TaZr2C2Si (P3m1)

TaZr2C2Si was derived from TaTi2C2Si (P3m1; itself made from Ti3C2Si by substitution) by replacing Ti by Zr.

PBEsol: plane-wave DFT (VASP), gave the structure
PET-OMat-S: machine-learned potential, relaxed for itself

Computing times, on virtual CPUs of a shared Intel Xeon server
Method | k-points | One run
PBEsol (VASP) | 12×12×2 | 91 s on 4 CPUs
PET-OMat-S | n/a | under 1 s on 1 CPU
One run is the wall time to compute the 12-atom cell from scratch, at fixed geometry with those k-points, plus any analysis of its bands, orbitals and charges, which differs between methods.

The formation energy's elemental references include diamond-cubic C. The density of states is a broadened average over interpolated bands, and can be 20% or more from the value at the Fermi level itself.

The crystal is trigonal, P3m1 (No. 156), with a = 3.246 Å, c = 18.424 Å. Its sites are C 1b (1/3, 2/3, 0.4281), 1c (2/3, 1/3, 0.9301), 1b (1/3, 2/3, 0.0822), 1c (2/3, 1/3, 0.5643); Si 1a (0, 0, 0.7480), 1a (0, 0, 0.2472); Zr 1c (2/3, 1/3, 0.3593), 1b (1/3, 2/3, 0.8629), 1b (1/3, 2/3, 0.6324), 1a (0, 0, 0.0056); Ta 1c (2/3, 1/3, 0.1438), 1a (0, 0, 0.4960).

Method | Formation energy (eV/atom) | Volume per atom (Å³) | Bulk modulus (GPa) | Density of states within 0.4 eV of E_F (states/eV per atom)
PBEsol | −0.828 | 14.01 | n/a | 0.33
PET-OMat-S | −0.789 | 14.40 | 185 | n/a

It has no band gap in PBEsol, and the states at the Fermi level are mainly Zr d and Ta d.

At 0 K, PET-OMat-S finds no imaginary vibration in a supercell of 48 atoms.